Computed properties of Yb6TaO12 (R-3)

Yb6TaO12 was derived from Sc6TaO12 (R-3) by replacing Sc by Yb.

We optimised the atoms and lattice with plane-wave PBEsol in VASP, keeping the symmetry. For comparison we relaxed it with the machine-learned potential MACE-MPA-0.

Computing times, on virtual CPUs of a shared Intel Xeon server
Method | k-points | One run
PBEsol (VASP) | 5×5×5 | 2 min on 8 CPUs
r2SCAN (VASP) | 5×5×5 | 3.8 min on 4 CPUs
MACE-MPA-0 | n/a | under 1 s on 1 CPU
One run is the wall time to compute the 19-atom cell from scratch, at fixed geometry with those k-points, plus any analysis of its bands, orbitals and charges, which differs between methods.

PBEsol: The 4f electrons are frozen in the core as in Yb3+, so there are no 4f levels or moments; without U the 4f levels lie too near the Fermi level. PBEsol (VASP): The Yb_3 pseudopotential probably shares the error of its neighbour Lu_3, which makes bonds to O and F up to about 1% shorter than in all-electron runs with the same functional, and volumes up to 4% smaller. The density of states is a broadened average over interpolated bands, and can be 20% or more from the value at the Fermi level itself. A review of the runs doubts the volume per atom, formation energy and bulk modulus from MACE-MPA-0, as this method may have relaxed the cell to another structure than the given one.

The crystal is trigonal (R-3). Its primitive cell in extended XYZ format, in Å:
19
Lattice="4.777 2.758 3.0184 -4.777 2.758 3.0184 0 -5.516 3.0184" pbc="T T T"
O -1.117 -4.218 4.044
O 1.117 4.218 5.011
O -3.095 3.076 4.044
O 3.095 -3.076 5.011
O 4.211 1.142 4.044
O -4.211 -1.142 5.011
O -1.223 1.538 5.44
O 1.223 -1.538 3.615
O 1.943 0.29 5.44
O -1.943 -0.29 3.615
O -0.721 -1.828 5.44
O 0.721 1.828 3.615
Yb -1.462 1.761 3.191
Yb 1.462 -1.761 5.864
Yb 2.256 0.386 3.191
Yb -2.256 -0.386 5.864
Yb -0.794 -2.147 3.191
Yb 0.794 2.147 5.864
Ta 0 0 0

Method | Formation energy (eV/atom) | Volume per atom (Å³) | Bulk modulus (GPa) | Density of states within 0.4 eV of E_F (states/eV per atom)
PBEsol | −3.578 | 12.56 | n/a | 0.50
MACE-MPA-0 | −2.736 | 13.45 | 81 | n/a

It has no band gap in PBEsol, and the states at the Fermi level are mainly O p.

At 0 K, MACE-MPA-0 finds no imaginary vibration at the zone centre.